Relaxed structures: TeSe5

The amount of Sb in TeSe5 was varied, by putting it in place of one Se atom (site 3 of 3) in cells of 24 and 6 atoms. In each cell the atoms and the lattice relaxed.

Sb substituting for Se (site 3 of 3) in TeSe5 (C2), 5% Sb, relaxed in PBE+D3(BJ) (VASP):
24
Lattice="0 8.1013 0 -7.1164 -4.0506 -0.1317 0.1718 4.0506 10.5811" pbc="T T T"
Se -3.558 0.964 -0.066
Sb -3.558 4.92 -0.066
Se -0.047 3.146 0.015
Se -5.985 4.653 1.445
Se -6.248 0.562 1.575
Se -2.623 2.482 1.638
Se -2.584 6.696 1.686
Se -4.448 2.525 3.372
Se -4.393 6.578 3.375
Se -0.902 4.574 3.457
Se -0.826 8.697 3.522
Te -3.502 0.842 5.209
Te -3.442 4.893 5.241
Te 0.086 2.824 5.291
Te 0.086 6.994 5.291
Se -6.118 4.647 6.928
Se -6.043 0.524 6.992
Se -2.551 2.528 7.074
Se -2.497 6.576 7.077
Se -4.361 2.646 8.764
Se -4.321 6.532 8.812
Se -0.696 4.613 8.875
Se -0.959 8.703 9.005
Se -6.897 7.197 10.434

Sb substituting for Se (site 3 of 3) in TeSe5 (C2), 20% Sb, relaxed in PBE+D3(BJ) (VASP):
6
Lattice="0 3.9093 0 -3.3875 -1.9547 -0.0141 -0.0215 0 11.4214" pbc="T T T"
Sb 0 2.608 0
Se -2.264 -1.301 1.668
Se -1.134 0.65 3.986
Te -0.011 2.604 5.711
Se -2.275 -1.305 7.421
Se -1.145 0.654 9.739
